Magnetic moments of Eu4CoIn (F-43m)

The starting structure is that of MgPr4Co (F-43m), with Pr replaced by Eu, and Mg replaced by In.

VASP relaxed the atoms and the lattice in PBE+U, with PBE PAW potentials (Co, In_d, Eu), a 520 eV cutoff, Gaussian smearing of 0.1 eV, U = 6 eV on Eu f and 3×3×3 k-points along the computed cell's own vectors. The spins are collinear and spin–orbit coupling is left out, so no moment has an orbital part. An atom's moment is the part within a sphere round it, so the atoms' moments needn't add up to the cell's. In a test, such moments on V to Ni lay typically 0.2 to 0.4 μB from measured ordered moments.

Computing times, on virtual CPUs of a shared Intel Xeon server
Method | k-points | Work | Runs | Total CPU time
PBE+U (VASP) | 3×3×3 | 1 cell of 24 atoms, relaxed | 4 | 57 h
A total includes any relaxation, mostly from another method's geometry, and further runs for band edges, spin states, other properties or references, whose cells and meshes can differ.

The PBE+U formation energy is against the pure elements, each relaxed by the same method, and has no fitted corrections. In a test on known compounds, such values lay typically 0.05 eV per atom from measured enthalpies, and over 0.18 in one case of ten. It doesn't show whether the crystal is stable against other compounds.

The crystal is cubic (F-43m). Its 24-atom cell in POSCAR format:
Eu4CoIn
1.0
0 7.2848 7.2848
7.2848 0 7.2848
7.2848 7.2848 0
Co In Eu
4 4 16
Direct
0.3866 0.8403 0.3866
0.8403 0.3866 0.3866
0.3866 0.3866 0.3866
0.3866 0.3866 0.8403
0.5199 0.8267 0.8267
0.8267 0.8267 0.8267
0.8267 0.8267 0.5199
0.8267 0.5199 0.8267
0.5954 0.5954 0.5954
0.1953 0.1953 0.8047
0.2137 0.5954 0.5954
0.1953 0.8047 0.8047
0.1953 0.8047 0.1953
0.0576 0.4424 0.0576
0.4424 0.0576 0.4424
0.0576 0.0576 0.4424
0.8047 0.8047 0.1953
0.0576 0.4424 0.4424
0.5954 0.2137 0.5954
0.4424 0.4424 0.0576
0.8047 0.1953 0.8047
0.8047 0.1953 0.1953
0.4424 0.0576 0.0576
0.5954 0.5954 0.2137

Spin moments in μB, in the same order of atoms:
PBE+U: −1.15 −1.15 −1.15 −1.15 0.01 0.01 0.01 0.01 6.82 6.85 6.82 6.85 6.85 6.84 6.84 6.84 6.85 6.84 6.82 6.84 6.85 6.85 6.84 6.82

Property | Method and value
Net spin moment of the 24-atom cell | PBE+U gives 115.65 μB
Formation energy | PBE+U gives −0.062 eV/atom
Volume | PBE+U gives 32.22 Å³ per atom

In PBE+U the state given has antiparallel spins that don't cancel, and no gap or one of under 0.1 eV. Its spins started with sizes of 2.5 μB on Co and 7 μB on Eu. The crystal was first relaxed from a start with the spin of Eu opposed to those of the 3d metals, and one other pattern of signs was then tried at that geometry. That ended with much the same moments as the first. An order that wasn't tried may lie lower. The relaxation kept the symmetry of the atoms and their starting spins. Any distortions of under 0.02 Å were then averaged out.